Crystal record: YFeGa3 (P4/mmm)

The starting structure is that of HoRuGa3 (Pm-3m), with Ru replaced by Fe, and Ho replaced by Y.

VASP relaxed the atoms and the lattice in PBE, with PBE PAW potentials (Fe_pv, Ga_d, Y_sv), a 520 eV cutoff, Gaussian smearing of 0.1 eV and 4×4×4 k-points along the computed cell's own vectors. The spins are collinear and spin–orbit coupling is left out, so no moment has an orbital part. An atom's moment is the part within a sphere round it, so the atoms' moments needn't add up to the cell's. In a test, such moments on V to Ni lay typically 0.2 to 0.4 μB from measured ordered moments. In a test, a search of spin orders like the one below ended with antiparallel spins for three in four known antiferromagnets, and with parallel ones for seven in eight ferromagnets.

Computing times, on virtual CPUs of a shared server
Method | k-points | Work | Runs | Total CPU time
PBE (VASP) | 4×4×4 | 1 cell of 15 atoms, relaxed | 5 | 2.1 h
A total includes any relaxation, mostly from another method's geometry, and further runs for band edges, spin states, other properties or references, whose cells and meshes can differ.

The relaxed crystal lies within 0.1 Å of the higher symmetry Pm-3m. In a test of crystals so near a higher symmetry, about one in twenty had stopped over 1 meV per atom short of its minimum. The PBE formation energy is against the pure elements, each relaxed by the same method, and has no fitted corrections. In a test on known compounds, such values lay typically 0.05 eV per atom from measured enthalpies, and over 0.18 in one case of ten. It doesn't show whether the crystal is stable against other compounds.

The crystal is tetragonal (P4/mmm). Its 15-atom cell in POSCAR format:
YFeGa3
1.0
6.3421 0 0
0 6.373 0
0 0 6.373
Fe Ga Y
3 9 3
Direct
0 0 0.5
0 0.5 0
0.5 0 0
0.5 0.5 0.5
0.2082 0.2085 0.7915
0.2082 0.7915 0.2085
0.7918 0.2085 0.2085
0.7918 0.7915 0.7915
0.7918 0.7915 0.2085
0.7918 0.2085 0.7915
0.2082 0.7915 0.7915
0.2082 0.2085 0.2085
0.5 0.5 0
0.5 0 0.5
0 0.5 0.5

Spin moments in μB, in the same order of atoms:
PBE: 1.48 1.48 −1.80 0.02 −0.01 −0.01 −0.01 −0.01 −0.01 −0.01 −0.01 −0.01 −0.02 −0.02 −0.01

Net spin moment of the 15-atom cell: PBE gives 1.01 μB
Formation energy: PBE gives −0.420 eV/atom
Volume: PBE gives 17.17 Å³ per atom

In PBE the state given has antiparallel spins that don't cancel, and no gap or one of under 0.1 eV. Its spins started with sizes of 3 μB on Fe. The crystal was first relaxed from a start with parallel spins, and one other pattern of signs was then tried at that geometry. That lay 40 meV per atom of Fe below the first state, so it was relaxed in its turn and is the one given. The first had parallel spins, with a net moment of 2.35 μB for this cell. An order that wasn't tried may lie lower. The relaxation kept the symmetry of the atoms and their starting spins. Any distortions of under 0.02 Å were then averaged out. The crystal started in the space group Pm-3m and ended in P4/mmm. That change may belong to this one state at 0 K, and need not be seen in a sample.